Relaxed structures: Be2SSe

In Be2SSe, one S atom in 8 was replaced by As, Br or Sb. All runs used one cell of 32 atoms, in which the atoms and the lattice relaxed.

Be2SSe (I-42d), relaxed in SOGGA11 (VASP):
{"group": "I-42d", "cell": {"a": 5.01, "c": 9.998}, "sites": [["Be", "8d", 0.2309, 0.25, 0.625], ["S", "4b", 0, 0, 0.5], ["Se", "4a", 0, 0, 0]]}

As substituting for S in Be2SSe (I-42d), 1 in 8, spin-polarized, relaxed in r2SCAN (VASP):
{"group": "I-4", "cell": {"a": 7.082, "c": 20.39}, "sites": [["As", "2d", 0, 0.5, 0.75], ["Be", "8g", 0.0088, 0.2441, 0.0606], ["Be", "8g", 0.009, 0.2393, 0.5627], ["Be", "8g", 0.0092, 0.7399, 0.3124], ["Be", "8g", 0.0098, 0.7465, 0.8179], ["S", "2a", 0, 0, 0], ["S", "2b", 0, 0, 0.5], ["S", "2c", 0, 0.5, 0.25], ["S", "8g", 0.2464, 0.747, 0.3767], ["Se", "4e", 0, 0, 0.2501], ["Se", "4f", 0, 0.5, 0.5022], ["Se", "8g", 0.2467, 0.2527, 0.3764]]}

As substituting for S in Be2SSe (I-42d), 1 in 8, spin-polarized, relaxed in PBEsol (VASP):
{"group": "I-4", "cell": {"a": 7.034, "c": 20.263}, "sites": [["As", "2d", 0, 0.5, 0.75], ["Be", "8g", 0.009, 0.2441, 0.0605], ["Be", "8g", 0.0093, 0.2388, 0.5628], ["Be", "8g", 0.0095, 0.7396, 0.3124], ["Be", "8g", 0.0101, 0.7473, 0.818], ["S", "2a", 0, 0, 0], ["S", "2b", 0, 0, 0.5], ["S", "2c", 0, 0.5, 0.25], ["S", "8g", 0.2462, 0.7468, 0.3767], ["Se", "4e", 0, 0, 0.25], ["Se", "4f", 0, 0.5, 0.5024], ["Se", "8g", 0.2465, 0.2528, 0.3764]]}

As substituting for S in Be2SSe (I-42d), 1 in 8, spin-polarized, relaxed in SOGGA11 (VASP):
{"group": "I-4", "cell": {"a": 7.055, "c": 20.376}, "sites": [["As", "2d", 0, 0.5, 0.75], ["Be", "8g", 0.0091, 0.2443, 0.0602], ["Be", "8g", 0.0095, 0.2382, 0.5629], ["Be", "8g", 0.0098, 0.7395, 0.3123], ["Be", "8g", 0.0103, 0.7476, 0.8183], ["S", "2a", 0, 0, 0], ["S", "2b", 0, 0, 0.5], ["S", "2c", 0, 0.5, 0.25], ["S", "8g", 0.2455, 0.7464, 0.3768], ["Se", "4e", 0, 0, 0.25], ["Se", "4f", 0, 0.5, 0.5028], ["Se", "8g", 0.2459, 0.2531, 0.3764]]}

Br substituting for S in Be2SSe (I-42d), 1 in 8, relaxed in r2SCAN (VASP):
{"group": "I-4", "cell": {"a": 7.138, "c": 20.162}, "sites": [["Be", "8g", 0.0085, 0.2414, 0.0611], ["Be", "8g", 0.0093, 0.7389, 0.3127], ["Be", "8g", 0.0096, 0.7732, 0.8218], ["Be", "8g", 0.0097, 0.2391, 0.5625], ["Br", "2d", 0, 0.5, 0.75], ["S", "2a", 0, 0, 0], ["S", "2b", 0, 0, 0.5], ["S", "2c", 0, 0.5, 0.25], ["S", "8g", 0.2464, 0.7476, 0.3762], ["Se", "4e", 0, 0, 0.2507], ["Se", "4f", 0, 0.5, 0.5015], ["Se", "8g", 0.2465, 0.251, 0.3761]]}

Br substituting for S in Be2SSe (I-42d), 1 in 8, relaxed in PBEsol (VASP):
{"group": "I-4", "cell": {"a": 7.092, "c": 20.02}, "sites": [["Be", "8g", 0.0089, 0.241, 0.0612], ["Be", "8g", 0.0096, 0.7386, 0.3128], ["Be", "8g", 0.0097, 0.7712, 0.8213], ["Be", "8g", 0.01, 0.2387, 0.5625], ["Br", "2d", 0, 0.5, 0.75], ["S", "2a", 0, 0, 0], ["S", "2b", 0, 0, 0.5], ["S", "2c", 0, 0.5, 0.25], ["S", "8g", 0.2461, 0.7478, 0.3763], ["Se", "4e", 0, 0, 0.2511], ["Se", "4f", 0, 0.5, 0.5015], ["Se", "8g", 0.2463, 0.2509, 0.3762]]}

Br substituting for S in Be2SSe (I-42d), 1 in 8, relaxed in SOGGA11 (VASP):
{"group": "I-4", "cell": {"a": 7.121, "c": 20.079}, "sites": [["Be", "8g", 0.0093, 0.2408, 0.0612], ["Be", "8g", 0.0095, 0.7383, 0.3128], ["Be", "8g", 0.0097, 0.7703, 0.8211], ["Be", "8g", 0.0099, 0.2383, 0.5625], ["Br", "2d", 0, 0.5, 0.75], ["S", "2a", 0, 0, 0], ["S", "2b", 0, 0, 0.5], ["S", "2c", 0, 0.5, 0.25], ["S", "8g", 0.2459, 0.7481, 0.3763], ["Se", "4e", 0, 0, 0.2513], ["Se", "4f", 0, 0.5, 0.5016], ["Se", "8g", 0.2461, 0.2511, 0.3763]]}

Sb substituting for S in Be2SSe (I-42d), 1 in 8, spin-polarized, relaxed in r2SCAN (VASP):
{"group": "I-4", "cell": {"a": 7.125, "c": 20.508}, "sites": [["Be", "8g", 0.0084, 0.2471, 0.059], ["Be", "8g", 0.009, 0.7386, 0.3125], ["Be", "8g", 0.0091, 0.2384, 0.5629], ["Be", "8g", 0.0105, 0.7614, 0.8222], ["S", "2a", 0, 0, 0], ["S", "2b", 0, 0, 0.5], ["S", "2c", 0, 0.5, 0.25], ["S", "8g", 0.2434, 0.744, 0.3781], ["Sb", "2d", 0, 0.5, 0.75], ["Se", "4e", 0, 0, 0.2499], ["Se", "4f", 0, 0.5, 0.504], ["Se", "8g", 0.2442, 0.2551, 0.3776]]}

Sb substituting for S in Be2SSe (I-42d), 1 in 8, spin-polarized, relaxed in PBEsol (VASP):
{"group": "I-4", "cell": {"a": 7.075, "c": 20.376}, "sites": [["Be", "8g", 0.0086, 0.2471, 0.0588], ["Be", "8g", 0.0094, 0.2379, 0.5631], ["Be", "8g", 0.0094, 0.7383, 0.3124], ["Be", "8g", 0.0108, 0.7621, 0.8223], ["S", "2a", 0, 0, 0], ["S", "2b", 0, 0, 0.5], ["S", "2c", 0, 0.5, 0.25], ["S", "8g", 0.2429, 0.7438, 0.3781], ["Sb", "2d", 0, 0.5, 0.75], ["Se", "4e", 0, 0, 0.25], ["Se", "4f", 0, 0.5, 0.5043], ["Se", "8g", 0.2439, 0.2553, 0.3776]]}

Sb substituting for S in Be2SSe (I-42d), 1 in 8, spin-polarized, relaxed in SOGGA11 (VASP):
{"group": "I-4", "cell": {"a": 7.098, "c": 20.485}, "sites": [["Be", "8g", 0.0086, 0.2477, 0.0583], ["Be", "8g", 0.0095, 0.237, 0.5634], ["Be", "8g", 0.0097, 0.7381, 0.3123], ["Be", "8g", 0.0112, 0.7639, 0.8231], ["S", "2a", 0, 0, 0], ["S", "2b", 0, 0, 0.5], ["S", "2c", 0, 0.5, 0.25], ["S", "8g", 0.2416, 0.7431, 0.3784], ["Sb", "2d", 0, 0.5, 0.75], ["Se", "4e", 0, 0, 0.2501], ["Se", "4f", 0, 0.5, 0.5052], ["Se", "8g", 0.2428, 0.2558, 0.3777]]}
